Relaxed structures: WMo5C6

In WMo5C6, every Mo atom was replaced by Ti or Nb. Each began in the structure of WMo5C6, and the atoms and the lattice relaxed within its symmetry.

WMo5C6 (P-6m2), relaxed in PBEsol (our DFT code):
{"group": "P-6m2", "cell": {"a": 2.892, "c": 16.86}, "sites": [["C", "2h", "1/3", "2/3", 0.0837], ["C", "2h", "1/3", "2/3", 0.2503], ["C", "2h", "1/3", "2/3", 0.4168], ["Mo", "1b", 0, 0, 0.5], ["Mo", "2g", 0, 0, 0.1672], ["Mo", "2g", 0, 0, 0.3336], ["W", "1a", 0, 0, 0]]}

WMo5C6 (P-6m2), relaxed in optB88-vdW (VASP):
{"group": "P-6m2", "cell": {"a": 2.924, "c": 17.022}, "sites": [["C", "2h", "1/3", "2/3", 0.0837], ["C", "2h", "1/3", "2/3", 0.2503], ["C", "2h", "1/3", "2/3", 0.4168], ["Mo", "1b", 0, 0, 0.5], ["Mo", "2g", 0, 0, 0.1672], ["Mo", "2g", 0, 0, 0.3336], ["W", "1a", 0, 0, 0]]}

WMo5C6 (P-6m2), relaxed in r2SCAN (our DFT code):
{"group": "P-6m2", "cell": {"a": 2.911, "c": 16.928}, "sites": [["C", "2h", "1/3", "2/3", 0.0835], ["C", "2h", "1/3", "2/3", 0.2502], ["C", "2h", "1/3", "2/3", 0.4167], ["Mo", "1b", 0, 0, 0.5], ["Mo", "2g", 0, 0, 0.1671], ["Mo", "2g", 0, 0, 0.3335], ["W", "1a", 0, 0, 0]]}

WMo5C6 (P-6m2), relaxed in OFR2 (VASP):
{"group": "P-6m2", "cell": {"a": 2.908, "c": 16.946}, "sites": [["C", "2h", "1/3", "2/3", 0.0837], ["C", "2h", "1/3", "2/3", 0.2503], ["C", "2h", "1/3", "2/3", 0.4168], ["Mo", "1b", 0, 0, 0.5], ["Mo", "2g", 0, 0, 0.1671], ["Mo", "2g", 0, 0, 0.3336], ["W", "1a", 0, 0, 0]]}

WMo5C6 (P-6m2), relaxed in HSE06 (our DFT code):
{"group": "P-6m2", "cell": {"a": 2.89, "c": 16.84}, "sites": [["C", "2h", "1/3", "2/3", 0.0839], ["C", "2h", "1/3", "2/3", 0.2504], ["C", "2h", "1/3", "2/3", 0.4168], ["Mo", "1b", 0, 0, 0.5], ["Mo", "2g", 0, 0, 0.1672], ["Mo", "2g", 0, 0, 0.3336], ["W", "1a", 0, 0, 0]]}

WTi5C6 (P-6m2), unstable to distortion according to a learned potential, relaxed in PBEsol (our DFT code):
{"group": "P-6m2", "cell": {"a": 2.977, "c": 16.329}, "sites": [["C", "2h", "1/3", "2/3", 0.0814], ["C", "2h", "1/3", "2/3", 0.2502], ["C", "2h", "1/3", "2/3", 0.4168], ["Ti", "1b", 0, 0, 0.5], ["Ti", "2g", 0, 0, 0.1705], ["Ti", "2g", 0, 0, 0.3357], ["W", "1a", 0, 0, 0]]}

WTi5C6 (P-6m2), unstable to distortion according to a learned potential, relaxed in optB88-vdW (VASP):
{"group": "P-6m2", "cell": {"a": 3.008, "c": 16.464}, "sites": [["C", "2h", "1/3", "2/3", 0.0815], ["C", "2h", "1/3", "2/3", 0.2499], ["C", "2h", "1/3", "2/3", 0.4167], ["Ti", "1b", 0, 0, 0.5], ["Ti", "2g", 0, 0, 0.1706], ["Ti", "2g", 0, 0, 0.3358], ["W", "1a", 0, 0, 0]]}

WTi5C6 (P-6m2), unstable to distortion according to a learned potential, relaxed in r2SCAN (our DFT code):
{"group": "P-6m2", "cell": {"a": 3.003, "c": 16.386}, "sites": [["C", "2h", "1/3", "2/3", 0.0809], ["C", "2h", "1/3", "2/3", 0.2495], ["C", "2h", "1/3", "2/3", 0.4166], ["Ti", "1b", 0, 0, 0.5], ["Ti", "2g", 0, 0, 0.1702], ["Ti", "2g", 0, 0, 0.3356], ["W", "1a", 0, 0, 0]]}

WTi5C6 (P-6m2), unstable to distortion according to a learned potential, relaxed in HSE06 (our DFT code):
{"group": "P-6m2", "cell": {"a": 2.989, "c": 16.309}, "sites": [["C", "2h", "1/3", "2/3", 0.0812], ["C", "2h", "1/3", "2/3", 0.2495], ["C", "2h", "1/3", "2/3", 0.4165], ["Ti", "1b", 0, 0, 0.5], ["Ti", "2g", 0, 0, 0.1696], ["Ti", "2g", 0, 0, 0.3352], ["W", "1a", 0, 0, 0]]}

WNb5C6 (P-6m2), relaxed in optB88-vdW (VASP):
{"group": "P-6m2", "cell": {"a": 3.033, "c": 17.278}, "sites": [["C", "2h", "1/3", "2/3", 0.0789], ["C", "2h", "1/3", "2/3", 0.2487], ["C", "2h", "1/3", "2/3", 0.4164], ["Nb", "1b", 0, 0, 0.5], ["Nb", "2g", 0, 0, 0.1661], ["Nb", "2g", 0, 0, 0.333], ["W", "1a", 0, 0, 0]]}

WNb5C6 (P-6m2), relaxed in r2SCAN (our DFT code):
{"group": "P-6m2", "cell": {"a": 3.029, "c": 17.174}, "sites": [["C", "2h", "1/3", "2/3", 0.0784], ["C", "2h", "1/3", "2/3", 0.2485], ["C", "2h", "1/3", "2/3", 0.4164], ["Nb", "1b", 0, 0, 0.5], ["Nb", "2g", 0, 0, 0.1661], ["Nb", "2g", 0, 0, 0.333], ["W", "1a", 0, 0, 0]]}

WNb5C6 (P-6m2), relaxed in OFR2 (VASP):
{"group": "P-6m2", "cell": {"a": 3.018, "c": 17.194}, "sites": [["C", "2h", "1/3", "2/3", 0.0788], ["C", "2h", "1/3", "2/3", 0.2486], ["C", "2h", "1/3", "2/3", 0.4164], ["Nb", "1b", 0, 0, 0.5], ["Nb", "2g", 0, 0, 0.1661], ["Nb", "2g", 0, 0, 0.3329], ["W", "1a", 0, 0, 0]]}

WNb5C6 (P-6m2), relaxed in HSE06 (our DFT code):
{"group": "P-6m2", "cell": {"a": 3.01, "c": 17.093}, "sites": [["C", "2h", "1/3", "2/3", 0.0789], ["C", "2h", "1/3", "2/3", 0.2486], ["C", "2h", "1/3", "2/3", 0.4164], ["Nb", "1b", 0, 0, 0.5], ["Nb", "2g", 0, 0, 0.1661], ["Nb", "2g", 0, 0, 0.3329], ["W", "1a", 0, 0, 0]]}

WTi5C6 (P-6m2), held on the lattice of WMo5C6, relaxed in PBEsol (our DFT code):
{"group": "P-6m2", "cell": {"a": 2.892, "c": 16.86}, "sites": [["C", "2h", "1/3", "2/3", 0.0819], ["C", "2h", "1/3", "2/3", 0.2501], ["C", "2h", "1/3", "2/3", 0.4168], ["Ti", "1b", 0, 0, 0.5], ["Ti", "2g", 0, 0, 0.1697], ["Ti", "2g", 0, 0, 0.3351], ["W", "1a", 0, 0, 0]]}

WTi5C6 (P-6m2), held on the lattice of WMo5C6, relaxed in optB88-vdW (VASP):
{"group": "P-6m2", "cell": {"a": 2.924, "c": 17.022}, "sites": [["C", "2h", "1/3", "2/3", 0.082], ["C", "2h", "1/3", "2/3", 0.2499], ["C", "2h", "1/3", "2/3", 0.4167], ["Ti", "1b", 0, 0, 0.5], ["Ti", "2g", 0, 0, 0.17], ["Ti", "2g", 0, 0, 0.3353], ["W", "1a", 0, 0, 0]]}

WTi5C6 (P-6m2), held on the lattice of WMo5C6, relaxed in r2SCAN (our DFT code):
{"group": "P-6m2", "cell": {"a": 2.911, "c": 16.928}, "sites": [["C", "2h", "1/3", "2/3", 0.0816], ["C", "2h", "1/3", "2/3", 0.2495], ["C", "2h", "1/3", "2/3", 0.4165], ["Ti", "1b", 0, 0, 0.5], ["Ti", "2g", 0, 0, 0.1698], ["Ti", "2g", 0, 0, 0.3353], ["W", "1a", 0, 0, 0]]}

WTi5C6 (P-6m2), held on the lattice of WMo5C6, relaxed in HSE06 (our DFT code):
{"group": "P-6m2", "cell": {"a": 2.89, "c": 16.84}, "sites": [["C", "2h", "1/3", "2/3", 0.0821], ["C", "2h", "1/3", "2/3", 0.2497], ["C", "2h", "1/3", "2/3", 0.4165], ["Ti", "1b", 0, 0, 0.5], ["Ti", "2g", 0, 0, 0.1695], ["Ti", "2g", 0, 0, 0.3352], ["W", "1a", 0, 0, 0]]}
